Relaxed structures: CaLaBi6

One point defect at a time was put into CaLaBi6: Bi vacancy (next to 8 Bi and 4 La); Bi vacancy (next to 8 Bi, 2 Ca and 2 La). The perfect cell has 32 atoms. Its lattice was held, and the atoms relaxed.

CaLaBi6 (P4/mmm), relaxed in r2SCAN:
{"group": "P4/mmm", "cell": {"a": 4.999, "c": 9.96}, "sites": [["Bi", "1c", 0.5, 0.5, 0], ["Bi", "1d", 0.5, 0.5, 0.5], ["Bi", "4i", 0, 0.5, 0.2454], ["Ca", "1a", 0, 0, 0], ["La", "1b", 0, 0, 0.5]]}

CaLaBi6 (P4/mmm), relaxed in PBEsol:
{"group": "P4/mmm", "cell": {"a": 4.928, "c": 9.858}, "sites": [["Bi", "1c", 0.5, 0.5, 0], ["Bi", "1d", 0.5, 0.5, 0.5], ["Bi", "4i", 0, 0.5, 0.2463], ["Ca", "1a", 0, 0, 0], ["La", "1b", 0, 0, 0.5]]}

CaLaBi6 (P4/mmm), relaxed in r2SCAN+D3(BJ):
{"group": "P4/mmm", "cell": {"a": 4.961, "c": 9.881}, "sites": [["Bi", "1c", 0.5, 0.5, 0], ["Bi", "1d", 0.5, 0.5, 0.5], ["Bi", "4i", 0, 0.5, 0.2451], ["Ca", "1a", 0, 0, 0], ["La", "1b", 0, 0, 0.5]]}

A neutral Bi vacancy (next to 8 Bi and 4 La) in CaLaBi6 (P4/mmm), 32-atom cell, relaxed in r2SCAN:
{"group": "I4/mmm", "cell": {"a": 9.998, "c": 19.92}, "sites": [["Bi", "2a", 0, 0, 0], ["Bi", "4c", 0, 0.5, 0], ["Bi", "4d", 0, 0.5, 0.25], ["Bi", "4e", 0, 0, 0.2491], ["Bi", "16n", 0, 0.2409, 0.3769], ["Bi", "16n", 0, 0.2529, 0.1297], ["Ca", "8f", 0.25, 0.25, 0.25], ["La", "8h", 0.2394, 0.2394, 0]]}

A neutral Bi vacancy (next to 8 Bi and 4 La) in CaLaBi6 (P4/mmm), 32-atom cell, relaxed in PBEsol:
{"group": "I4/mmm", "cell": {"a": 9.856, "c": 19.716}, "sites": [["Bi", "2a", 0, 0, 0], ["Bi", "4c", 0, 0.5, 0], ["Bi", "4d", 0, 0.5, 0.25], ["Bi", "4e", 0, 0, 0.2506], ["Bi", "16n", 0, 0.2432, 0.3768], ["Bi", "16n", 0, 0.2518, 0.1285], ["Ca", "8f", 0.25, 0.25, 0.25], ["La", "8h", 0.2416, 0.2416, 0]]}

A neutral Bi vacancy (next to 8 Bi and 4 La) in CaLaBi6 (P4/mmm), 32-atom cell, relaxed in r2SCAN+D3(BJ):
{"group": "I4/mmm", "cell": {"a": 9.922, "c": 19.761}, "sites": [["Bi", "2a", 0, 0, 0], ["Bi", "4c", 0, 0.5, 0], ["Bi", "4d", 0, 0.5, 0.25], ["Bi", "4e", 0, 0, 0.2493], ["Bi", "16n", 0, 0.241, 0.3769], ["Bi", "16n", 0, 0.2529, 0.1297], ["Ca", "8f", 0.25, 0.25, 0.25], ["La", "8h", 0.2407, 0.2407, 0]]}

A neutral Bi vacancy (next to 8 Bi, 2 Ca and 2 La) in CaLaBi6 (P4/mmm), 32-atom cell, relaxed in r2SCAN:
{"group": "Imm2", "cell": {"a": 9.998, "b": 9.998, "c": 19.92}, "sites": [["Bi", "2a", 0, 0, 0.1249], ["Bi", "2a", 0, 0, 0.3699], ["Bi", "2a", 0, 0, 0.6284], ["Bi", "2a", 0, 0, 0.8749], ["Bi", "2b", 0, 0.5, 0.1219], ["Bi", "2b", 0, 0.5, 0.6319], ["Bi", "2b", 0, 0.5, 0.8721], ["Bi", "4d", 0, 0.2494, 0.7542], ["Bi", "4d", 0, 0.2507, 0.9992], ["Bi", "4d", 0, 0.2562, 0.2553], ["Bi", "4d", 0, 0.2584, 0.4921], ["Bi", "8e", 0.2374, 0.2572, 0.3729], ["Bi", "8e", 0.2469, 0.2463, 0.6269], ["Ca", "4c", 0.245, 0, 0.2498], ["Ca", "4c", 0.2484, 0.5, 0.2489], ["La", "4c", 0.2413, 0, 0.4978], ["La", "4c", 0.2488, 0, 0.0046]]}

A neutral Bi vacancy (next to 8 Bi, 2 Ca and 2 La) in CaLaBi6 (P4/mmm), 32-atom cell, relaxed in PBEsol:
{"group": "Imm2", "cell": {"a": 9.856, "b": 9.856, "c": 19.716}, "sites": [["Bi", "2a", 0, 0, 0.1234], ["Bi", "2a", 0, 0, 0.6295], ["Bi", "2a", 0, 0, 0.8731], ["Bi", "2b", 0, 0.5, 0.1262], ["Bi", "2b", 0, 0.5, 0.3714], ["Bi", "2b", 0, 0.5, 0.627], ["Bi", "2b", 0, 0.5, 0.8745], ["Bi", "4d", 0, 0.2427, 0.494], ["Bi", "4d", 0, 0.2448, 0.254], ["Bi", "4d", 0, 0.2496, 0.9994], ["Bi", "4d", 0, 0.2517, 0.7524], ["Bi", "8e", 0.2419, 0.2442, 0.3734], ["Bi", "8e", 0.2485, 0.252, 0.6264], ["Ca", "4c", 0.2476, 0.5, 0.2511], ["Ca", "4c", 0.2488, 0, 0.2492], ["La", "4c", 0.2438, 0.5, 0.4982], ["La", "4c", 0.2478, 0.5, 0.003]]}

A neutral Bi vacancy (next to 8 Bi, 2 Ca and 2 La) in CaLaBi6 (P4/mmm), 32-atom cell, relaxed in r2SCAN+D3(BJ):
{"group": "Imm2", "cell": {"a": 9.922, "b": 9.922, "c": 19.761}, "sites": [["Bi", "2a", 0, 0, 0.1222], ["Bi", "2a", 0, 0, 0.6319], ["Bi", "2a", 0, 0, 0.8721], ["Bi", "2b", 0, 0.5, 0.1253], ["Bi", "2b", 0, 0.5, 0.3699], ["Bi", "2b", 0, 0.5, 0.6283], ["Bi", "2b", 0, 0.5, 0.8748], ["Bi", "4d", 0, 0.2409, 0.4923], ["Bi", "4d", 0, 0.2425, 0.2549], ["Bi", "4d", 0, 0.2491, 0.9991], ["Bi", "4d", 0, 0.2502, 0.7541], ["Bi", "8e", 0.2377, 0.2422, 0.3728], ["Bi", "8e", 0.247, 0.2534, 0.6271], ["Ca", "4c", 0.2447, 0.5, 0.2502], ["Ca", "4c", 0.2486, 0, 0.2491], ["La", "4c", 0.2412, 0.5, 0.4977], ["La", "4c", 0.249, 0.5, 0.004]]}
